Crystal record: BaSrAu2Sn (Cm)

BaSrAu2Sn was derived from Ba2Au2Sn (Immm) by replacing 50% of the Ba by Sr in an ordered pattern, then rearranging the Ba and Sr atoms into a pattern of space group Cm.

How was it computed?
VASP relaxed the cell in r2SCAN, with PBE PAW potentials (Sr_sv, Sn_d, Ba_sv_GW, Au), a 520 eV cutoff, Gaussian smearing of 0.1 eV. A copy was also relaxed with PBEsol (GPAW).

Computing times, on virtual CPUs of a shared Intel Xeon server
Method | k-points | One run
r2SCAN (VASP) | 6×4×4 | not given
r2SCAN (GPAW) | 6×4×4 | 20 min on 8 CPUs
PBEsol (GPAW) | 6×4×4 | 7.8 min on 8 CPUs
One run is the wall time to compute the 15-atom cell from scratch, at fixed geometry with those k-points, plus any analysis of its bands, orbitals and charges, which differs between methods.

The density of states is a broadened average over interpolated bands, and can be 20% or more from the value at the Fermi level itself. The k-mesh alone can make changes of about 3% in the density of states, so its trend here is hardly resolved.

Where are the atoms?
The crystal is monoclinic (Cm). Its primitive cell in POSCAR format:
BaSrAu2Sn
1.0
0.0003 -6.4481 0
7.1791 -3.2237 4.6831
-7.1874 3.2237 4.6954
Sn Ba Sr Au
3 3 3 6
Direct
0.5019 0.4881 0.492
0.8317 0.1667 0.8301
0.1668 0.8229 0.1565
0.9997 0.2917 0.2912
0.3351 0.9551 0.6253
0.9986 0.6984 0.6955
0.6663 0.6243 0.9569
0.3342 0.3645 0.0328
0.666 0.0321 0.3641
0.7205 0.9948 0.0012
0.0464 0.6629 0.3164
0.392 0.3286 0.6682
0.2859 0.9948 0.0012
0.6071 0.6629 0.3164
0.9477 0.3286 0.6682

What does the calculation predict?
Formation energy (eV/atom): r2SCAN gives −0.803, PBEsol gives −0.729
Volume per atom (Å³): r2SCAN gives 28.96, PBEsol gives 28.02
Density of states within 0.4 eV of E_F (states/eV per atom): r2SCAN gives 0.33, PBEsol gives 0.40

It has no band gap in r2SCAN.

What is known of its stability?
At 0 K, the machine-learned potential PET-MAD-S 1.6 finds no imaginary vibration in a supercell of 30 atoms.